Relaxed structures: MnFe3Ni6

In MnFe3Ni6, a fraction x of the Fe atoms was replaced by Co. Every composition used one cell of 20 atoms with 6 of these sites, and the atoms and the lattice relaxed.

MnFe3Ni6 (P21/m), spin-polarized, relaxed in PBEsol:
{"group": "P2_1/m", "cell": {"a": 7.842, "b": 3.514, "c": 7.871, "beta": 90.2}, "sites": [["Fe", "2e", 0.2499, 0.75, 0.0021], ["Fe", "2e", 0.3482, 0.25, 0.7972], ["Fe", "2e", 0.4466, 0.75, 0.6006], ["Mn", "2e", 0.055, 0.75, 0.3902], ["Ni", "2e", 0.0511, 0.25, 0.9028], ["Ni", "2e", 0.1475, 0.75, 0.7015], ["Ni", "2e", 0.1531, 0.25, 0.1973], ["Ni", "2e", 0.2506, 0.25, 0.4969], ["Ni", "2e", 0.3548, 0.75, 0.2981], ["Ni", "2e", 0.4509, 0.25, 0.0993]]}

MnFe2CoNi6 (P21/m), spin-polarized, relaxed in PBEsol:
{"group": "P2_1/m", "cell": {"a": 7.834, "b": 3.5, "c": 7.855, "beta": 90.01}, "sites": [["Co", "2e", 0.2013, 0.25, 0.3472], ["Fe", "2e", 0.0008, 0.75, 0.2502], ["Fe", "2e", 0.3941, 0.75, 0.4446], ["Mn", "2e", 0.3906, 0.25, 0.9432], ["Ni", "2e", 0.0979, 0.25, 0.0505], ["Ni", "2e", 0.0985, 0.75, 0.5474], ["Ni", "2e", 0.1978, 0.75, 0.8459], ["Ni", "2e", 0.2983, 0.25, 0.6426], ["Ni", "2e", 0.2985, 0.75, 0.1472], ["Ni", "2e", 0.4993, 0.75, 0.7479]]}

Mn2FeCo5Ni12 (Pm), spin-polarized, relaxed in PBEsol:
{"group": "Pm", "cell": {"a": 7.805, "b": 3.467, "c": 7.853, "beta": 90.43}, "sites": [["Co", "1a", 0.198, 0, 0.3464], ["Co", "1a", 0.5976, 0, 0.5492], ["Co", "1a", 0.9986, 0, 0.7501], ["Co", "1b", 0.0037, 0.5, 0.2518], ["Co", "1b", 0.4015, 0.5, 0.4497], ["Fe", "1b", 0.8023, 0.5, 0.6538], ["Mn", "1a", 0.3901, 0, 0.9438], ["Mn", "1b", 0.6087, 0.5, 0.0548], ["Ni", "1a", 0.0972, 0, 0.0515], ["Ni", "1a", 0.2979, 0, 0.6432], ["Ni", "1a", 0.4991, 0, 0.2519], ["Ni", "1a", 0.701, 0, 0.8504], ["Ni", "1a", 0.8021, 0, 0.1538], ["Ni", "1a", 0.9009, 0, 0.4517], ["Ni", "1b", 0.1007, 0.5, 0.5467], ["Ni", "1b", 0.1976, 0.5, 0.8466], ["Ni", "1b", 0.2988, 0.5, 0.151], ["Ni", "1b", 0.4991, 0.5, 0.7469], ["Ni", "1b", 0.7019, 0.5, 0.3555], ["Ni", "1b", 0.9032, 0.5, 0.9511]]}

MnCo3Ni6 (P21/m), spin-polarized, relaxed in PBEsol:
{"group": "P2_1/m", "cell": {"a": 7.79, "b": 3.464, "c": 7.848, "beta": 90.48}, "sites": [["Co", "2e", 0.0036, 0.75, 0.2512], ["Co", "2e", 0.1975, 0.25, 0.346], ["Co", "2e", 0.4006, 0.75, 0.45], ["Mn", "2e", 0.3909, 0.25, 0.9441], ["Ni", "2e", 0.0975, 0.25, 0.0503], ["Ni", "2e", 0.0997, 0.75, 0.547], ["Ni", "2e", 0.1978, 0.75, 0.846], ["Ni", "2e", 0.2979, 0.25, 0.6435], ["Ni", "2e", 0.2991, 0.75, 0.1509], ["Ni", "2e", 0.4992, 0.25, 0.2529]]}
